Relaxed structures: Al7P4Sb3

Biaxial strain was applied to Al7P4Sb3 in the (11-20) plane. Positive strain is tensile. Indices refer to the conventional cell of the ordered crystal (R3). The atoms and the rest of the lattice relaxed, so that the only stress is the imposed one.

Al7P4Sb3 (R3), relaxed in PBEsol (VASP):
{"group": "R3", "cell": {"a": 10.761, "c": 9.973}, "sites": [["Al", "3a", 0, 0, 0.0073], ["Al", "9b", 0.063, 0.2314, 0.6814], ["Al", "9b", 0.1302, 0.7179, 0.9825], ["P", "3a", 0, 0, 0.7678], ["P", "9b", 0.144, 0.7123, 0.7439], ["Sb", "9b", 0.0502, 0.2409, 0.4171]]}

Al7P4Sb3 (R3), -1% biaxial strain in the (11-20) plane, relaxed in HSE06 (VASP):
14
Lattice="1.1525 -4.364 5.4251 -6.9778 0.0003 0.0089 1.1663 -4.3435 -5.4115" pbc="T T T"
P -5.826 -3.478 -3.105
Sb -2.303 -5.295 -2.333
Al -0.974 -3.039 -2.16
Al -4.835 -5.061 -1.634
P 1.143 -7.21 -1.516
Al -1.116 -7.051 -0.805
Al -4.627 -8.642 0.027
P -1.085 -2.032 0.003
Al -3.374 -1.766 0.589
Sb -4.677 -4.036 0.772
Sb -1.165 -5.914 1.586
Al -0.115 -3.51 1.605
Al -3.606 -5.73 2.496
P -3.549 -4.715 4.65

Al7P4Sb3 (R3), -1% biaxial strain in the (11-20) plane, relaxed in PBEsol (VASP):
14
Lattice="1.1514 -4.3637 5.4262 -6.9758 0 0.0096 1.1662 -4.3418 -5.4117" pbc="T T T"
P -5.826 -3.482 -3.108
Sb -2.303 -5.293 -2.332
Al -0.969 -3.035 -2.154
Al -4.839 -5.064 -1.636
P 1.143 -7.214 -1.513
Al -1.115 -7.057 -0.805
Al -4.623 -8.633 0.029
P -1.08 -2.023 0.003
Al -3.368 -1.763 0.584
Sb -4.675 -4.036 0.773
Sb -1.165 -5.912 1.586
Al -0.118 -3.502 1.606
Al -3.609 -5.735 2.501
P -3.554 -4.717 4.652

Al7P4Sb3 (R3), -1% biaxial strain in the (11-20) plane, relaxed in r2SCAN (VASP):
14
Lattice="1.154 -4.3698 5.4311 -6.9871 0.0004 0.0091 1.168 -4.3492 -5.4174" pbc="T T T"
P -5.834 -3.482 -3.108
Sb -2.306 -5.303 -2.335
Al -0.973 -3.043 -2.161
Al -4.843 -5.069 -1.638
P 1.145 -7.22 -1.517
Al -1.116 -7.063 -0.806
Al -4.633 -8.653 0.027
P -1.086 -2.033 0.003
Al -3.377 -1.767 0.587
Sb -4.684 -4.042 0.772
Sb -1.167 -5.922 1.588
Al -0.116 -3.512 1.608
Al -3.612 -5.739 2.501
P -3.554 -4.721 4.656

Al7P4Sb3 (R3), -2% biaxial strain in the (11-20) plane, relaxed in HSE06 (VASP):
14
Lattice="1.1346 -4.331 5.47 -6.9073 0.0003 0.0168 1.1607 -4.2885 -5.4415" pbc="T T T"
P -5.765 -3.443 -3.117
Sb -2.276 -5.242 -2.342
Al -0.962 -2.996 -2.163
Al -4.786 -5.003 -1.627
P 1.137 -7.142 -1.518
Al -1.102 -6.974 -0.793
P -1.072 -2.013 0.006
Al -4.579 -8.546 0.054
Al -3.341 -1.745 0.604
Sb -4.63 -4.006 0.787
Sb -1.154 -5.863 1.605
Al -0.118 -3.47 1.627
Al -3.574 -5.674 2.534
P -3.52 -4.681 4.693

Al7P4Sb3 (R3), -2% biaxial strain in the (11-20) plane, relaxed in PBEsol (VASP):
14
Lattice="1.1333 -4.3315 5.4747 -6.9054 0 0.0177 1.1609 -4.2861 -5.4443" pbc="T T T"
P -5.765 -3.447 -3.12
Sb -2.275 -5.24 -2.343
Al -0.957 -2.991 -2.158
Al -4.79 -5.005 -1.628
P 1.137 -7.147 -1.516
Al -1.102 -6.979 -0.792
P -1.067 -2.005 0.007
Al -4.575 -8.537 0.058
Al -3.336 -1.742 0.601
Sb -4.628 -4.007 0.789
Sb -1.154 -5.862 1.606
Al -0.122 -3.462 1.63
Al -3.578 -5.679 2.542
P -3.525 -4.684 4.698

Al7P4Sb3 (R3), -2% biaxial strain in the (11-20) plane, relaxed in r2SCAN (VASP):
14
Lattice="1.1359 -4.3369 5.4756 -6.9165 0.0004 0.0171 1.1626 -4.294 -5.4469" pbc="T T T"
P -5.772 -3.447 -3.119
Sb -2.279 -5.25 -2.344
Al -0.961 -3 -2.164
Al -4.794 -5.01 -1.631
P 1.139 -7.151 -1.519
Al -1.102 -6.986 -0.793
P -1.073 -2.015 0.007
Al -4.585 -8.558 0.054
Al -3.345 -1.746 0.602
Sb -4.636 -4.011 0.787
Sb -1.156 -5.87 1.607
Al -0.119 -3.472 1.63
Al -3.581 -5.682 2.539
P -3.525 -4.687 4.699

Al7P4Sb3 (R3), -3% biaxial strain in the (11-20) plane, relaxed in HSE06 (VASP):
14
Lattice="1.1175 -4.2991 5.5177 -6.8368 0.0004 0.0233 1.1544 -4.2324 -5.473" pbc="T T T"
P -5.704 -3.408 -3.13
Sb -2.249 -5.19 -2.353
Al -0.95 -2.952 -2.167
Al -4.738 -4.943 -1.621
P 1.131 -7.075 -1.52
Al -1.089 -6.895 -0.78
P -1.059 -1.995 0.009
Al -4.531 -8.45 0.082
Al -3.309 -1.724 0.619
Sb -4.582 -3.977 0.802
Sb -1.143 -5.812 1.625
Al -0.121 -3.429 1.65
Al -3.543 -5.618 2.573
P -3.49 -4.648 4.738

Al7P4Sb3 (R3), -3% biaxial strain in the (11-20) plane, relaxed in PBEsol (VASP):
14
Lattice="1.1157 -4.3013 5.5272 -6.8349 0 0.0249 1.1552 -4.2282 -5.4779" pbc="T T T"
P -5.704 -3.412 -3.134
Sb -2.248 -5.187 -2.353
Al -0.945 -2.944 -2.162
Al -4.742 -4.946 -1.62
P 1.131 -7.08 -1.518
Al -1.088 -6.9 -0.777
P -1.053 -1.987 0.01
Al -4.527 -8.439 0.09
Al -3.304 -1.721 0.618
Sb -4.58 -3.979 0.807
Sb -1.143 -5.811 1.629
Al -0.125 -3.42 1.655
Al -3.547 -5.623 2.585
P -3.495 -4.654 4.747

Al7P4Sb3 (R3), -3% biaxial strain in the (11-20) plane, relaxed in r2SCAN (VASP):
14
Lattice="1.1187 -4.305 5.5229 -6.8459 0.0005 0.0237 1.1564 -4.2376 -5.4777" pbc="T T T"
P -5.711 -3.412 -3.132
Sb -2.251 -5.197 -2.354
Al -0.949 -2.955 -2.167
Al -4.745 -4.951 -1.624
P 1.133 -7.084 -1.521
Al -1.089 -6.907 -0.78
P -1.06 -1.997 0.01
Al -4.537 -8.462 0.082
Al -3.313 -1.725 0.617
Sb -4.589 -3.982 0.803
Sb -1.145 -5.819 1.628
Al -0.122 -3.432 1.653
Al -3.549 -5.626 2.578
P -3.495 -4.654 4.743

Al7P4Sb3 (R3), -3% biaxial strain in the (11-20) plane, other dimensions held, relaxed in HSE06 (VASP):
14
Lattice="1.136 -4.2658 5.3821 -6.8368 0.0003 0 1.136 -4.2658 -5.3821" pbc="T T T"
P -5.714 -3.422 -3.107
Sb -2.259 -5.196 -2.337
Al -0.956 -2.973 -2.142
Al -4.744 -4.962 -1.636
P 1.122 -7.08 -1.522
Al -1.094 -6.911 -0.808
Al -4.529 -8.452 0.011
P -1.057 -1.986 -0.007
Al -3.302 -1.726 0.579
Sb -4.579 -3.964 0.748
Sb -1.138 -5.795 1.554
Al -0.115 -3.424 1.592
Al -3.535 -5.611 2.473
P -3.477 -4.617 4.603

Al7P4Sb3 (R3), -3% biaxial strain in the (11-20) plane, other dimensions held, relaxed in PBEsol (VASP):
14
Lattice="1.1354 -4.2648 5.3804 -6.8349 0 0 1.1354 -4.2648 -5.3804" pbc="T T T"
P -5.715 -3.427 -3.109
Sb -2.259 -5.194 -2.336
Al -0.951 -2.968 -2.136
Al -4.749 -4.966 -1.637
P 1.121 -7.085 -1.52
Al -1.094 -6.917 -0.809
Al -4.524 -8.441 0.012
P -1.051 -1.975 -0.008
Al -3.296 -1.723 0.575
Sb -4.577 -3.964 0.748
Sb -1.138 -5.793 1.551
Al -0.119 -3.415 1.591
Al -3.538 -5.616 2.476
P -3.481 -4.62 4.601

Al7P4Sb3 (R3), -3% biaxial strain in the (11-20) plane, other dimensions held, relaxed in r2SCAN (VASP):
14
Lattice="1.1375 -4.2714 5.3893 -6.8459 0.0004 0 1.1375 -4.2714 -5.3893" pbc="T T T"
P -5.722 -3.426 -3.111
Sb -2.261 -5.204 -2.34
Al -0.955 -2.976 -2.144
Al -4.752 -4.969 -1.641
P 1.124 -7.089 -1.523
Al -1.094 -6.922 -0.809
Al -4.535 -8.464 0.011
P -1.058 -1.988 -0.007
Al -3.306 -1.727 0.578
Sb -4.586 -3.969 0.748
Sb -1.141 -5.802 1.557
Al -0.116 -3.427 1.596
Al -3.541 -5.618 2.478
P -3.482 -4.623 4.609
